Relaxed structures: PdCr2RuP4

Biaxial strain was applied to PdCr2RuP4 in the (0001) plane. Positive strain is tensile. The atoms and the rest of the lattice relaxed, so that the only stress is the imposed one.

PdCr2RuP4 (P-3m1), -2.4% biaxial strain in the (0001) plane, relaxed in PBE (VASP):
{"group": "P-3m1", "cell": {"a": 3.265, "c": 11.757}, "sites": [["Cr", "2c", 0, 0, 0.2569], ["P", "2d", "1/3", "2/3", 0.1399], ["P", "2d", "1/3", "2/3", 0.3713], ["Pd", "1a", 0, 0, 0], ["Ru", "1b", 0, 0, 0.5]]}

PdCr2RuP4 (P-3m1), -1.2% biaxial strain in the (0001) plane, relaxed in PBE (VASP):
{"group": "P-3m1", "cell": {"a": 3.305, "c": 11.513}, "sites": [["Cr", "2c", 0, 0, 0.2537], ["P", "2d", "1/3", "2/3", 0.1394], ["P", "2d", "1/3", "2/3", 0.3704], ["Pd", "1a", 0, 0, 0], ["Ru", "1b", 0, 0, 0.5]]}

PdCr2RuP4 (P-3m1), +1.2% biaxial strain in the (0001) plane, relaxed in PBE (VASP):
{"group": "P-3m1", "cell": {"a": 3.386, "c": 11.193}, "sites": [["Cr", "2c", 0, 0, 0.2513], ["P", "2d", "1/3", "2/3", 0.1402], ["P", "2d", "1/3", "2/3", 0.3705], ["Pd", "1a", 0, 0, 0], ["Ru", "1b", 0, 0, 0.5]]}

PdCr2RuP4 (P-3m1), +2.4% biaxial strain in the (0001) plane, relaxed in PBE (VASP):
{"group": "P-3m1", "cell": {"a": 3.426, "c": 11.089}, "sites": [["Cr", "2c", 0, 0, 0.2512], ["P", "2d", "1/3", "2/3", 0.1408], ["P", "2d", "1/3", "2/3", 0.371], ["Pd", "1a", 0, 0, 0], ["Ru", "1b", 0, 0, 0.5]]}

PdCr2RuP4 (P-3m1), +2.4% biaxial strain in the (0001) plane, other dimensions held, relaxed in PBE (VASP):
{"group": "P-3m1", "cell": {"a": 3.426, "c": 11.327}, "sites": [["Cr", "2c", 0, 0, 0.2518], ["P", "2d", "1/3", "2/3", 0.1413], ["P", "2d", "1/3", "2/3", 0.3712], ["Pd", "1a", 0, 0, 0], ["Ru", "1b", 0, 0, 0.5]]}
